Relaxed structures: Zn3SSe2

Films of Zn3SSe2 with (100) faces were cut to different thicknesses. Each has the bulk's composition, and bare surfaces. Indices refer to the conventional cell of the ordered crystal (Cmc21). On the hexagonal axes of the simpler crystal in which S and Se aren't told apart, (100) is of the type {11-20}. The in-plane lattice was held at the bulk's, and all atoms relaxed.

The (100) surface of Zn3SSe2 (Cmc21), 5.9 Å film, relaxed in r2SCAN (VASP):
12
Lattice="6.8121 0 0 0 6.4549 0 0 0 16.8727" pbc="T T F"
Se 2.139 0.849 6.332
Se 4.673 4.076 6.332
Zn 2.58 3.111 6.907
Zn 4.232 6.338 6.907
Zn 1.12 0.073 8.436
S 5.674 0.884 8.436
Zn 5.692 3.3 8.436
S 1.138 4.111 8.436
Zn 2.58 3.111 9.966
Zn 4.232 6.338 9.966
Se 2.139 0.849 10.54
Se 4.673 4.076 10.54

The (100) surface of Zn3SSe2 (Cmc21), 11.7 Å film, relaxed in r2SCAN (VASP):
24
Lattice="6.8121 0 0 0 6.4549 0 0 0 22.745" pbc="T T F"
Se 2.171 0.813 6.297
Se 4.641 4.04 6.297
Zn 2.589 3.051 6.964
Zn 4.223 6.279 6.964
Zn 5.735 3.215 8.308
Zn 1.077 6.443 8.308
S 5.694 0.845 8.417
S 1.119 4.073 8.417
Se 2.251 0.857 10.328
Se 4.562 4.085 10.328
Zn 4.594 0.093 10.361
Zn 2.218 3.321 10.361
Zn 1.188 0.093 12.384
Se 5.657 0.857 12.417
Zn 5.624 3.321 12.384
Se 1.155 4.085 12.417
S 2.287 0.845 14.328
S 4.525 4.073 14.328
Zn 2.329 3.215 14.437
Zn 4.483 6.443 14.437
Zn 5.996 3.051 15.781
Zn 0.817 6.279 15.781
Se 5.577 0.813 16.448
Se 1.235 4.04 16.448

The (100) surface of Zn3SSe2 (Cmc21), 17.6 Å film, relaxed in r2SCAN (VASP):
36
Lattice="6.8121 0 0 0 6.4549 0 0 0 28.6173" pbc="T T F"
Se 2.171 0.787 6.29
Se 4.641 4.014 6.29
Zn 2.592 3.022 6.96
Zn 4.22 6.249 6.96
Zn 5.736 3.201 8.303
Zn 1.076 6.428 8.303
S 5.693 0.827 8.401
S 1.119 4.054 8.401
Zn 4.588 0.068 10.335
Se 2.249 0.837 10.325
Zn 2.225 3.296 10.335
Se 4.563 4.064 10.325
Zn 1.185 0.083 12.396
Se 5.669 0.855 12.37
Zn 5.627 3.31 12.396
Se 1.143 4.082 12.37
S 2.297 0.848 14.309
Zn 2.349 3.193 14.309
S 4.515 4.075 14.309
Zn 4.463 6.421 14.309
Zn 1.185 0.083 16.221
Se 5.669 0.855 16.247
Zn 5.627 3.31 16.221
Se 1.143 4.082 16.247
Zn 4.588 0.068 18.283
Se 2.249 0.837 18.292
Zn 2.225 3.296 18.283
Se 4.563 4.064 18.292
S 5.693 0.827 20.216
S 1.119 4.054 20.216
Zn 5.736 3.201 20.315
Zn 1.076 6.428 20.315
Zn 2.592 3.022 21.657
Zn 4.22 6.249 21.657
Se 2.171 0.787 22.327
Se 4.641 4.014 22.327
